Relaxed structures: Mg2HgGe

In Mg2HgGe, every Ge atom was replaced by Sn or Pb. Each began in the structure of Mg2HgGe, and the atoms and the lattice relaxed within its symmetry.

Mg2HgGe (Fm-3m), relaxed in PBEsol (VASP):
{"group": "Fm-3m", "cell": {"a": 6.803}, "sites": [["Ge", "4b", 0, 0, 0.5], ["Hg", "4a", 0, 0, 0], ["Mg", "8c", 0.25, 0.25, 0.25]]}

Mg2HgGe (Fm-3m), relaxed in LDA (GPAW):
{"group": "Fm-3m", "cell": {"a": 6.729}, "sites": [["Ge", "4b", 0, 0, 0.5], ["Hg", "4a", 0, 0, 0], ["Mg", "8c", 0.25, 0.25, 0.25]]}

Mg2HgGe (Fm-3m), relaxed in vdW-DF2 (VASP):
{"group": "Fm-3m", "cell": {"a": 7.09}, "sites": [["Ge", "4b", 0, 0, 0.5], ["Hg", "4a", 0, 0, 0], ["Mg", "8c", 0.25, 0.25, 0.25]]}

Mg2HgGe (Fm-3m), relaxed in r2SCAN+D3(BJ) (GPAW):
{"group": "Fm-3m", "cell": {"a": 6.791}, "sites": [["Ge", "4b", 0, 0, 0.5], ["Hg", "4a", 0, 0, 0], ["Mg", "8c", 0.25, 0.25, 0.25]]}

Mg2HgGe (Fm-3m), relaxed in B1WC (VASP):
{"group": "Fm-3m", "cell": {"a": 6.79}, "sites": [["Ge", "4b", 0, 0, 0.5], ["Hg", "4a", 0, 0, 0], ["Mg", "8c", 0.25, 0.25, 0.25]]}

Mg2HgGe (Fm-3m), relaxed in HSE06 (VASP):
{"group": "Fm-3m", "cell": {"a": 6.857}, "sites": [["Ge", "4b", 0, 0, 0.5], ["Hg", "4a", 0, 0, 0], ["Mg", "8c", 0.25, 0.25, 0.25]]}

Mg2HgGe (Fm-3m), relaxed in BLYP (SIESTA):
{"group": "Fm-3m", "cell": {"a": 6.957}, "sites": [["Ge", "4b", 0, 0, 0.5], ["Hg", "4a", 0, 0, 0], ["Mg", "8c", 0.25, 0.25, 0.25]]}

Mg2HgSn (Fm-3m), relaxed in PBEsol (VASP):
{"group": "Fm-3m", "cell": {"a": 7.057}, "sites": [["Hg", "4a", 0, 0, 0], ["Mg", "8c", 0.25, 0.25, 0.25], ["Sn", "4b", 0, 0, 0.5]]}

Mg2HgSn (Fm-3m), relaxed in LDA (GPAW):
{"group": "Fm-3m", "cell": {"a": 6.973}, "sites": [["Hg", "4a", 0, 0, 0], ["Mg", "8c", 0.25, 0.25, 0.25], ["Sn", "4b", 0, 0, 0.5]]}

Mg2HgSn (Fm-3m), relaxed in vdW-DF2 (VASP):
{"group": "Fm-3m", "cell": {"a": 7.39}, "sites": [["Hg", "4a", 0, 0, 0], ["Mg", "8c", 0.25, 0.25, 0.25], ["Sn", "4b", 0, 0, 0.5]]}

Mg2HgSn (Fm-3m), relaxed in r2SCAN+D3(BJ) (GPAW):
{"group": "Fm-3m", "cell": {"a": 7.051}, "sites": [["Hg", "4a", 0, 0, 0], ["Mg", "8c", 0.25, 0.25, 0.25], ["Sn", "4b", 0, 0, 0.5]]}

Mg2HgSn (Fm-3m), relaxed in B1WC (VASP):
{"group": "Fm-3m", "cell": {"a": 7.029}, "sites": [["Hg", "4a", 0, 0, 0], ["Mg", "8c", 0.25, 0.25, 0.25], ["Sn", "4b", 0, 0, 0.5]]}

Mg2HgSn (Fm-3m), relaxed in HSE06 (VASP):
{"group": "Fm-3m", "cell": {"a": 7.126}, "sites": [["Hg", "4a", 0, 0, 0], ["Mg", "8c", 0.25, 0.25, 0.25], ["Sn", "4b", 0, 0, 0.5]]}

Mg2HgSn (Fm-3m), relaxed in BLYP (SIESTA):
{"group": "Fm-3m", "cell": {"a": 7.251}, "sites": [["Hg", "4a", 0, 0, 0], ["Mg", "8c", 0.25, 0.25, 0.25], ["Sn", "4b", 0, 0, 0.5]]}

Mg2HgPb (Fm-3m), relaxed in PBEsol (VASP):
{"group": "Fm-3m", "cell": {"a": 7.135}, "sites": [["Hg", "4a", 0, 0, 0], ["Mg", "8c", 0.25, 0.25, 0.25], ["Pb", "4b", 0, 0, 0.5]]}

Mg2HgPb (Fm-3m), relaxed in LDA (GPAW):
{"group": "Fm-3m", "cell": {"a": 7.045}, "sites": [["Hg", "4a", 0, 0, 0], ["Mg", "8c", 0.25, 0.25, 0.25], ["Pb", "4b", 0, 0, 0.5]]}

Mg2HgPb (Fm-3m), relaxed in vdW-DF2 (VASP):
{"group": "Fm-3m", "cell": {"a": 7.486}, "sites": [["Hg", "4a", 0, 0, 0], ["Mg", "8c", 0.25, 0.25, 0.25], ["Pb", "4b", 0, 0, 0.5]]}

Mg2HgPb (Fm-3m), relaxed in r2SCAN+D3(BJ) (GPAW):
{"group": "Fm-3m", "cell": {"a": 7.119}, "sites": [["Hg", "4a", 0, 0, 0], ["Mg", "8c", 0.25, 0.25, 0.25], ["Pb", "4b", 0, 0, 0.5]]}

Mg2HgPb (Fm-3m), relaxed in B1WC (VASP):
{"group": "Fm-3m", "cell": {"a": 7.117}, "sites": [["Hg", "4a", 0, 0, 0], ["Mg", "8c", 0.25, 0.25, 0.25], ["Pb", "4b", 0, 0, 0.5]]}

Mg2HgPb (Fm-3m), relaxed in HSE06 (VASP):
{"group": "Fm-3m", "cell": {"a": 7.195}, "sites": [["Hg", "4a", 0, 0, 0], ["Mg", "8c", 0.25, 0.25, 0.25], ["Pb", "4b", 0, 0, 0.5]]}

Mg2HgPb (Fm-3m), relaxed in BLYP (SIESTA):
{"group": "Fm-3m", "cell": {"a": 7.353}, "sites": [["Hg", "4a", 0, 0, 0], ["Mg", "8c", 0.25, 0.25, 0.25], ["Pb", "4b", 0, 0, 0.5]]}

Mg2HgPb (Fm-3m), held on the lattice of Mg2HgGe, relaxed in r2SCAN (VASP):
{"group": "Fm-3m", "cell": {"a": 6.822}, "sites": [["Hg", "4a", 0, 0, 0], ["Mg", "8c", 0.25, 0.25, 0.25], ["Pb", "4b", 0, 0, 0.5]]}

Mg2HgPb (Fm-3m), held on the lattice of Mg2HgGe, relaxed in PBEsol (VASP):
{"group": "Fm-3m", "cell": {"a": 6.803}, "sites": [["Hg", "4a", 0, 0, 0], ["Mg", "8c", 0.25, 0.25, 0.25], ["Pb", "4b", 0, 0, 0.5]]}

Mg2HgPb (Fm-3m), held on the lattice of Mg2HgGe, relaxed in LDA (GPAW):
{"group": "Fm-3m", "cell": {"a": 6.729}, "sites": [["Hg", "4a", 0, 0, 0], ["Mg", "8c", 0.25, 0.25, 0.25], ["Pb", "4b", 0, 0, 0.5]]}

Mg2HgPb (Fm-3m), held on the lattice of Mg2HgGe, relaxed in vdW-DF2 (VASP):
{"group": "Fm-3m", "cell": {"a": 7.089}, "sites": [["Hg", "4a", 0, 0, 0], ["Mg", "8c", 0.25, 0.25, 0.25], ["Pb", "4b", 0, 0, 0.5]]}

Mg2HgPb (Fm-3m), held on the lattice of Mg2HgGe, relaxed in r2SCAN+D3(BJ) (GPAW):
{"group": "Fm-3m", "cell": {"a": 6.791}, "sites": [["Hg", "4a", 0, 0, 0], ["Mg", "8c", 0.25, 0.25, 0.25], ["Pb", "4b", 0, 0, 0.5]]}

Mg2HgPb (Fm-3m), held on the lattice of Mg2HgGe, relaxed in B1WC (VASP):
{"group": "Fm-3m", "cell": {"a": 6.791}, "sites": [["Hg", "4a", 0, 0, 0], ["Mg", "8c", 0.25, 0.25, 0.25], ["Pb", "4b", 0, 0, 0.5]]}

Mg2HgPb (Fm-3m), held on the lattice of Mg2HgGe, relaxed in HSE06 (VASP):
{"group": "Fm-3m", "cell": {"a": 6.857}, "sites": [["Hg", "4a", 0, 0, 0], ["Mg", "8c", 0.25, 0.25, 0.25], ["Pb", "4b", 0, 0, 0.5]]}

Mg2HgPb (Fm-3m), held on the lattice of Mg2HgGe, relaxed in BLYP (SIESTA):
{"group": "Fm-3m", "cell": {"a": 6.956}, "sites": [["Hg", "4a", 0, 0, 0], ["Mg", "8c", 0.25, 0.25, 0.25], ["Pb", "4b", 0, 0, 0.5]]}
